Relaxed structures: HfSnSe2Te2

Biaxial strain was applied to a sheet of HfSnSe2Te2 in its plane. Positive strain is tensile. Only the atoms relaxed in the strained cells.

A sheet of HfSnSe2Te2, +1.2% biaxial strain in its plane, relaxed in PBE (Quantum ESPRESSO):
6
Lattice="3.9111 0 0 0 7.0507 0 0 0 16.805" pbc="T T F"
Te 0 2.404 6.564
Se 1.956 5.753 6.895
Sn 0 0 8.403
Hf 1.956 3.525 8.403
Se 1.956 1.298 9.91
Te 0 4.647 10.241

A sheet of HfSnSe2Te2, +2.4% biaxial strain in its plane, relaxed in PBE (Quantum ESPRESSO):
6
Lattice="3.9575 0 0 0 7.1343 0 0 0 16.805" pbc="T T F"
Te 0 2.435 6.581
Se 1.979 5.818 6.915
Sn 0 0 8.403
Hf 1.979 3.567 8.403
Se 1.979 1.316 9.891
Te 0 4.699 10.224

A sheet of HfSnSe2Te2, +4.8% biaxial strain in its plane, relaxed in PBE (Quantum ESPRESSO):
6
Lattice="4.0503 0 0 0 7.3015 0 0 0 16.805" pbc="T T F"
Te 0 2.503 6.618
Se 2.025 5.947 6.957
Sn 0 0 8.403
Hf 2.025 3.651 8.403
Se 2.025 1.355 9.848
Te 0 4.799 10.187
